Computed properties of Ba3HfTi2O9 (P4/mmm)

The starting structure is that of BaTiO3 (Pm-3m), with 1/3 of the Ti replaced by Hf in one ordered arrangement.

Structure relaxed by PBEsol in the program VASP. Also run on that structure: the hybrid HSE06 (VASP). Relaxed separately: local-orbital PBE+U (SIESTA; U = 2.5 eV on Ti 3d).

A machine-learned potential finds that this structure, once disturbed, distorts and gains at least 15 meV per atom.

The crystal is tetragonal (P4/mmm). Its primitive cell in extended XYZ format, in Å:
15
Lattice="4.0565 0 0 0 0 -4.0565 0 12.0751 0" pbc="T T T"
O 2.028 10.101 0
O 0 10.101 -2.028
O 0 0 0
O 2.028 1.974 0
O 0 1.974 -2.028
O 0 3.925 0
O 2.028 6.038 0
O 0 6.038 -2.028
O 0 8.15 0
Ti 0 10.101 0
Ti 0 1.974 0
Ba 2.028 0 -2.028
Ba 2.028 3.929 -2.028
Ba 2.028 8.146 -2.028
Hf 0 6.038 0

Hf has 6 O at 2.03 to 2.11 Å; Ti has 6 O at 1.95 to 2.03 Å.

Property | Method and value
Band gap (eV) | PBEsol gives 1.74, HSE06 gives 3.13, PBE+U gives 1.99
Formation energy (eV/atom) | PBEsol gives −3.297
Volume per atom (Å³) | PBEsol gives 13.25, PBE+U gives 13.78
Harmonic-mean electron mass (m_e) | PBEsol gives 0.622, PBE+U gives 0.732
Mean electronic permittivity | PBEsol gives 5.99
Highest TO phonon at Γ (cm⁻¹) | PBEsol gives 704

In PBEsol the gap is indirect; the valence edge is mainly O p; the conduction edge is mainly Ti d.

At 0 K, PBEsol finds it unstable, with imaginary vibration at the zone centre (down to 257i cm⁻¹).

Computing times, on virtual CPUs of a shared server
Method | k-points | One run
PBEsol (VASP) | 7×7×2 | not given
PBE+U (SIESTA) | 7×7×2 | 2 min on 4 CPUs
r2SCAN (VASP) | 7×7×2 | not given
HSE06 (VASP) | 4×4×1 | not given
One run is the wall time to compute the 15-atom cell from scratch, at fixed geometry with those k-points, plus any analysis of its bands, orbitals and charges, which differs between methods.